Relaxed structures: Mo2S2SeTe

In Mo2S2SeTe, one Se atom in 4 was replaced by P, As or Bi. All runs used one cell of 24 atoms, in which the atoms and the lattice relaxed.

P substituting for Se in Mo2S2SeTe (P3m1), 1 in 4, relaxed in PBE+D3(BJ) (GPAW):
{"group": "P3m1", "cell": {"a": 6.508, "c": 12.477}, "sites": [["Mo", "1a", 0, 0, 0.245], ["Mo", "1b", "1/3", "2/3", 0.7649], ["Mo", "3d", 0.3286, 0.1643, 0.765], ["Mo", "3d", 0.5001, 0.0002, 0.2436], ["P", "1a", 0, 0, 0.8847], ["S", "1b", "1/3", "2/3", 0.1213], ["S", "1b", "1/3", "2/3", 0.3666], ["S", "3d", 0.3306, 0.1653, 0.121], ["S", "3d", 0.3343, 0.1672, 0.3669], ["Se", "3d", 0.5006, 0.0012, 0.8972], ["Te", "1a", 0, 0, 0.6074], ["Te", "3d", 0.0009, 0.5005, 0.6097]]}

As substituting for Se in Mo2S2SeTe (P3m1), 1 in 4, spin-polarized, relaxed in PBE+D3(BJ) (GPAW):
{"group": "P3m1", "cell": {"a": 6.489, "c": 12.584}, "sites": [["As", "1a", 0, 0, 0.8995], ["Mo", "1a", 0, 0, 0.2451], ["Mo", "1b", "1/3", "2/3", 0.7634], ["Mo", "3d", 0.3305, 0.1652, 0.762], ["Mo", "3d", 0.5001, 0.0001, 0.2445], ["S", "1b", "1/3", "2/3", 0.1226], ["S", "1b", "1/3", "2/3", 0.3665], ["S", "3d", 0.332, 0.166, 0.1225], ["S", "3d", 0.3338, 0.1669, 0.3667], ["Se", "3d", 0.5003, 0.0006, 0.8951], ["Te", "1a", 0, 0, 0.6076], ["Te", "3d", 0.0003, 0.5001, 0.6077]]}

Bi substituting for Se in Mo2S2SeTe (P3m1), 1 in 4, spin-polarized, relaxed in PBE+D3(BJ) (GPAW):
{"group": "P3m1", "cell": {"a": 6.501, "c": 12.878}, "sites": [["Bi", "1a", 0, 0, 0.9187], ["Mo", "1a", 0, 0, 0.2492], ["Mo", "1b", "1/3", "2/3", 0.7562], ["Mo", "3d", 0.0003, 0.5002, 0.2496], ["Mo", "3d", 0.3342, 0.1671, 0.7532], ["S", "1b", "1/3", "2/3", 0.1296], ["S", "1b", "1/3", "2/3", 0.3686], ["S", "3d", 0.333, 0.1665, 0.3686], ["S", "3d", 0.3347, 0.1674, 0.1303], ["Se", "3d", 0.0011, 0.5006, 0.8854], ["Te", "1a", 0, 0, 0.6058], ["Te", "3d", 0.5001, 0.0002, 0.6034]]}
